Relaxed structures: CrTaO4

One point defect at a time was put into strained CrTaO4: Cr-on-Ta antisite; Cr vacancy; Ta-on-Cr antisite. The perfect cell has 24 atoms. Its lattice was held, and the atoms relaxed.

CrTaO4 (Cmmm), under -3% of biaxial strain in the (001) plane ({001} on the underlying tetragonal axes), spin-polarized, relaxed in PBE (VASP):
{"group": "Cmmm", "cell": {"a": 6.324, "b": 6.441, "c": 3.134}, "sites": [["Cr", "2c", 0, 0.5, 0.5], ["O", "4g", 0.192, 0.5, 0], ["O", "4j", 0, 0.1957, 0.5], ["Ta", "2a", 0, 0, 0]]}

A neutral Cr-on-Ta antisite in CrTaO4 (Cmmm), under -3% of biaxial strain in the (001) plane ({001} on the underlying tetragonal axes), 24-atom cell, spin-polarized, relaxed in PBE (VASP):
{"group": "Immm", "cell": {"a": 6.324, "b": 6.441, "c": 12.537}, "sites": [["Cr", "2a", 0, 0, 0], ["Cr", "4j", 0, 0.5, 0.1236], ["Cr", "4j", 0, 0.5, 0.3781], ["O", "4e", 0.1953, 0.5, 0.5], ["O", "4f", 0.1898, 0.5, 0], ["O", "8l", 0, 0.1963, 0.375], ["O", "8l", 0, 0.198, 0.1242], ["O", "8m", 0.1898, 0.5, 0.2492], ["Ta", "2c", 0, 0, 0.5], ["Ta", "4i", 0, 0, 0.2414]]}

A neutral Cr vacancy in CrTaO4 (Cmmm), under -3% of biaxial strain in the (001) plane ({001} on the underlying tetragonal axes), 24-atom cell, spin-polarized, relaxed in PBE (VASP):
{"group": "Immm", "cell": {"a": 6.324, "b": 6.441, "c": 12.537}, "sites": [["Cr", "2d", 0, 0.5, 0], ["Cr", "4j", 0, 0.5, 0.2537], ["O", "4g", 0, 0.1951, 0], ["O", "4h", 0, 0.197, 0.5], ["O", "8l", 0, 0.2007, 0.252], ["O", "8m", 0.1878, 0.5, 0.1255], ["O", "8m", 0.2017, 0.5, 0.349], ["Ta", "4i", 0, 0, 0.1273], ["Ta", "4i", 0, 0, 0.3829]]}

A neutral Ta-on-Cr antisite in CrTaO4 (Cmmm), under -3% of biaxial strain in the (001) plane ({001} on the underlying tetragonal axes), 24-atom cell, spin-polarized, relaxed in PBE (VASP):
{"group": "Immm", "cell": {"a": 6.324, "b": 6.441, "c": 12.537}, "sites": [["Cr", "2d", 0, 0.5, 0], ["Cr", "4j", 0, 0.5, 0.2436], ["O", "4g", 0, 0.1984, 0], ["O", "4h", 0, 0.1954, 0.5], ["O", "8l", 0, 0.201, 0.2476], ["O", "8m", 0.1913, 0.5, 0.3729], ["O", "8m", 0.195, 0.5, 0.1218], ["Ta", "2b", 0, 0.5, 0.5], ["Ta", "4i", 0, 0, 0.1243], ["Ta", "4i", 0, 0, 0.3668]]}
